Relaxed structures: MgYAu2

Films of MgYAu2 with (10-10) faces were cut to different thicknesses. Each has the bulk's composition, and bare surfaces. Indices refer to the conventional cell of the ordered crystal (P63/mmc). The in-plane lattice was held at the bulk's, and all atoms relaxed.

The (10-10) surface of MgYAu2 (P63/mmc), 4.0 Å film, relaxed in r2SCAN:
8
Lattice="4.6361 0 0 0 9.0486 0 0 0 15.6661" pbc="T T F"
Au 0 5.321 6.451
Au 0 8.252 6.451
Y 0 2.262 6.797
Mg 2.318 0 7.833
Mg 2.318 4.524 7.833
Y 0 6.786 8.869
Au 0 0.796 9.215
Au 0 3.728 9.215

The (10-10) surface of MgYAu2 (P63/mmc), 4.0 Å film, relaxed in PBEsol:
8
Lattice="4.6179 0 0 0 8.9167 0 0 0 15.6661" pbc="T T F"
Au 0 5.261 6.483
Au 0 8.114 6.483
Y 0 2.229 6.773
Mg 2.309 0 7.833
Mg 2.309 4.458 7.833
Y 0 6.688 8.893
Au 0 0.803 9.183
Au 0 3.655 9.183

The (10-10) surface of MgYAu2 (P63/mmc), 8.0 Å film, relaxed in r2SCAN:
16
Lattice="4.6361 0 0 0 9.0486 0 0 0 19.6652" pbc="T T F"
Au 0 5.394 6.582
Au 0 8.179 6.582
Y 0 2.262 6.853
Mg 2.318 4.581 7.651
Mg 2.318 8.992 7.651
Au 0 0.738 9.274
Au 0 3.786 9.274
Y 0 6.786 9.261
Y 2.318 2.262 10.404
Au 2.318 5.262 10.391
Au 2.318 8.311 10.391
Mg 0 0.057 12.014
Mg 0 4.467 12.014
Y 2.318 6.786 12.812
Au 2.318 0.87 13.083
Au 2.318 3.654 13.083

The (10-10) surface of MgYAu2 (P63/mmc), 8.0 Å film, relaxed in PBEsol:
16
Lattice="4.6179 0 0 0 8.9167 0 0 0 19.6652" pbc="T T F"
Au 0 5.313 6.607
Au 0 8.062 6.607
Y 0 2.229 6.838
Mg 2.309 4.529 7.678
Mg 2.309 8.846 7.678
Au 0 0.736 9.252
Au 0 3.722 9.252
Y 0 6.688 9.255
Y 2.309 2.229 10.41
Au 2.309 5.195 10.413
Au 2.309 8.18 10.413
Mg 0 0.071 11.987
Mg 0 4.387 11.987
Y 2.309 6.688 12.827
Au 2.309 0.855 13.058
Au 2.309 3.603 13.058

The (10-10) surface of MgYAu2 (P63/mmc), 12.0 Å film, relaxed in r2SCAN:
24
Lattice="4.6361 0 0 0 9.0486 0 0 0 23.6644" pbc="T T F"
Au 0 5.397 6.602
Au 0 8.176 6.602
Y 0 2.262 6.783
Mg 2.318 4.591 7.734
Mg 2.318 8.982 7.734
Au 0 0.761 9.22
Au 0 3.763 9.22
Y 0 6.786 9.2
Y 2.318 2.262 10.457
Au 2.318 5.292 10.503
Au 2.318 8.281 10.503
Mg 0 0 11.832
Mg 0 4.524 11.832
Au 2.318 0.768 13.161
Au 2.318 3.757 13.161
Y 2.318 6.786 13.208
Au 0 5.286 14.444
Au 0 8.287 14.444
Y 0 2.262 14.464
Mg 2.318 0.066 15.93
Mg 2.318 4.458 15.93
Y 0 6.786 16.882
Au 0 0.873 17.062
Au 0 3.651 17.062

The (10-10) surface of MgYAu2 (P63/mmc), 12.0 Å film, relaxed in PBEsol:
24
Lattice="4.6179 0 0 0 8.9167 0 0 0 23.6644" pbc="T T F"
Au 0 5.313 6.627
Au 0 8.062 6.627
Y 0 2.229 6.782
Mg 2.309 4.53 7.75
Mg 2.309 8.845 7.75
Au 0 0.759 9.219
Au 0 3.7 9.219
Y 0 6.688 9.209
Y 2.309 2.229 10.468
Au 2.309 5.217 10.509
Au 2.309 8.158 10.509
Mg 0 0 11.832
Mg 0 4.458 11.832
Au 2.309 0.759 13.155
Au 2.309 3.7 13.155
Y 2.309 6.688 13.196
Au 0 5.217 14.446
Au 0 8.158 14.446
Y 0 2.229 14.455
Mg 2.309 0.072 15.914
Mg 2.309 4.387 15.914
Y 0 6.688 16.883
Au 0 0.855 17.037
Au 0 3.604 17.037
